Relaxed structures: GaTeCl

Sheets with different numbers of (010) layers were taken from layered GaTeCl, stacked as in the bulk. Each sheet stands free in vacuum, and its atoms and in-plane lattice relaxed.

A sheet of GaTeCl (Pnnm), 1 layer, relaxed in PBE+D3(BJ) (GPAW):
6
Lattice="5.7602 0 0 0 4.1089 0 0 0 18.0455" pbc="T T F"
Cl 4.358 2.054 6.405
Te 1.312 0 7.62
Ga 2.929 2.054 8.109
Ga 0.049 0 9.937
Te 4.192 2.054 10.426
Cl 1.477 0 11.64

A sheet of GaTeCl (Pnnm), 2 layers, relaxed in PBE+D3(BJ) (GPAW):
12
Lattice="5.7926 0 0 0 4.101 0 0 0 25.1551" pbc="T T F"
Cl 4.385 2.05 6.389
Te 1.33 0 7.579
Ga 2.95 2.05 8.088
Ga 0.029 0 9.875
Te 4.22 2.05 10.405
Cl 1.527 0 11.534
Cl 4.265 0 13.622
Te 1.572 2.05 14.75
Ga 5.763 0 15.28
Ga 2.843 2.05 17.067
Te 4.462 0 17.576
Cl 1.407 2.05 18.766

A sheet of GaTeCl (Pnnm), 3 layers, relaxed in PBE+D3(BJ) (GPAW):
18
Lattice="5.8024 0 0 0 4.099 0 0 0 32.2647" pbc="T T F"
Cl 4.387 2.05 6.381
Te 1.329 0 7.567
Ga 2.949 2.05 8.079
Ga 0.024 0 9.861
Te 4.224 2.05 10.394
Cl 1.526 0 11.515
Cl 4.276 0 13.599
Te 1.576 2.05 14.71
Ga 5.778 0 15.256
Ga 2.877 2.05 17.009
Te 4.477 0 17.555
Cl 1.375 2.05 18.665
Cl 4.428 2.05 20.749
Te 1.323 0 21.871
Ga 2.925 2.05 22.404
Ga 0.048 0 24.186
Te 4.23 2.05 24.697
Cl 1.486 0 25.884
